Relaxed structures: InGaTe2

In InGaTe2, one Ga atom in 8 was replaced by Si, Ge or Cd. All runs used one cell of 32 atoms, in which the atoms and the lattice relaxed.

Si substituting for Ga in InGaTe2 (I4/mcm), 1 in 8, relaxed in r2SCAN:
{"group": "I-4m2", "cell": {"a": 12.196, "c": 13.392}, "sites": [["Ga", "2b", 0, 0, 0.5], ["Ga", "2c", 0, 0.5, 0.25], ["Ga", "2d", 0, 0.5, 0.75], ["Ga", "4e", 0, 0, 0.2506], ["Ga", "4f", 0, 0.5, 0.0012], ["In", "8g", 0.2456, 0.2456, 0.5], ["In", "8h", 0.2452, 0.2548, 0.75], ["Si", "2a", 0, 0, 0], ["Te", "8i", 0, 0.1636, 0.1194], ["Te", "8i", 0, 0.1682, 0.6258], ["Te", "8i", 0, 0.3309, 0.3738], ["Te", "8i", 0, 0.332, 0.8752]]}

Si substituting for Ga in InGaTe2 (I4/mcm), 1 in 8, relaxed in PBEsol:
{"group": "I-4m2", "cell": {"a": 11.697, "c": 13.333}, "sites": [["Ga", "2b", 0, 0, 0.5], ["Ga", "2c", 0, 0.5, 0.25], ["Ga", "2d", 0, 0.5, 0.75], ["Ga", "4e", 0, 0, 0.2504], ["Ga", "4f", 0, 0.5, 0.0013], ["In", "8g", 0.2482, 0.2482, 0.5], ["In", "8h", 0.2493, 0.2507, 0.75], ["Si", "2a", 0, 0, 0], ["Te", "8i", 0, 0.173, 0.1207], ["Te", "8i", 0, 0.1766, 0.626], ["Te", "8i", 0, 0.3217, 0.3728], ["Te", "8i", 0, 0.3232, 0.8756]]}

Ge substituting for Ga in InGaTe2 (I4/mcm), 1 in 8, relaxed in r2SCAN:
{"group": "I-4m2", "cell": {"a": 12.101, "c": 13.549}, "sites": [["Ga", "2b", 0, 0, 0.5], ["Ga", "2c", 0, 0.5, 0.25], ["Ga", "2d", 0, 0.5, 0.75], ["Ga", "4e", 0, 0, 0.2511], ["Ga", "4f", 0, 0.5, 0.0001], ["Ge", "2a", 0, 0, 0], ["In", "8g", 0.2483, 0.2483, 0.5], ["In", "8h", 0.2498, 0.2502, 0.75], ["Te", "8i", 0, 0.1689, 0.6248], ["Te", "8i", 0, 0.1709, 0.1282], ["Te", "8i", 0, 0.331, 0.374], ["Te", "8i", 0, 0.3313, 0.875]]}

Ge substituting for Ga in InGaTe2 (I4/mcm), 1 in 8, relaxed in PBEsol:
{"group": "I-4m2", "cell": {"a": 11.667, "c": 13.402}, "sites": [["Ga", "2b", 0, 0, 0.5], ["Ga", "2c", 0, 0.5, 0.25], ["Ga", "2d", 0, 0.5, 0.75], ["Ga", "4e", 0, 0, 0.2509], ["Ga", "4f", 0, 0.5, 0.5001], ["Ge", "2a", 0, 0, 0], ["In", "8g", 0.25, 0.25, 0], ["In", "8h", 0.2498, 0.2502, 0.75], ["Te", "8i", 0, 0.1771, 0.625], ["Te", "8i", 0, 0.1801, 0.1296], ["Te", "8i", 0, 0.3229, 0.8746], ["Te", "8i", 0, 0.3229, 0.3739]]}

Cd substituting for Ga in InGaTe2 (I4/mcm), 1 in 8, relaxed in r2SCAN:
{"group": "I-4m2", "cell": {"a": 11.874, "c": 13.827}, "sites": [["Cd", "2a", 0, 0, 0], ["Ga", "2b", 0, 0, 0.5], ["Ga", "2c", 0, 0.5, 0.25], ["Ga", "2d", 0, 0.5, 0.75], ["Ga", "4e", 0, 0, 0.2517], ["Ga", "4f", 0, 0.5, 0.5014], ["In", "8g", 0.2432, 0.2432, 0], ["In", "8h", 0.2436, 0.2564, 0.25], ["Te", "8i", 0, 0.1712, 0.6236], ["Te", "8i", 0, 0.1788, 0.1364], ["Te", "8i", 0, 0.3293, 0.8745], ["Te", "8i", 0, 0.3305, 0.3763]]}

Cd substituting for Ga in InGaTe2 (I4/mcm), 1 in 8, relaxed in PBEsol:
{"group": "I-4m2", "cell": {"a": 11.544, "c": 13.575}, "sites": [["Cd", "2a", 0, 0, 0], ["Ga", "2b", 0, 0, 0.5], ["Ga", "2c", 0, 0.5, 0.25], ["Ga", "2d", 0, 0.5, 0.75], ["Ga", "4e", 0, 0, 0.2501], ["Ga", "4f", 0, 0.5, 0.5015], ["In", "8g", 0.2452, 0.2452, 0], ["In", "8h", 0.2473, 0.2527, 0.25], ["Te", "8i", 0, 0.1782, 0.624], ["Te", "8i", 0, 0.1858, 0.135], ["Te", "8i", 0, 0.322, 0.874], ["Te", "8i", 0, 0.3234, 0.3765]]}
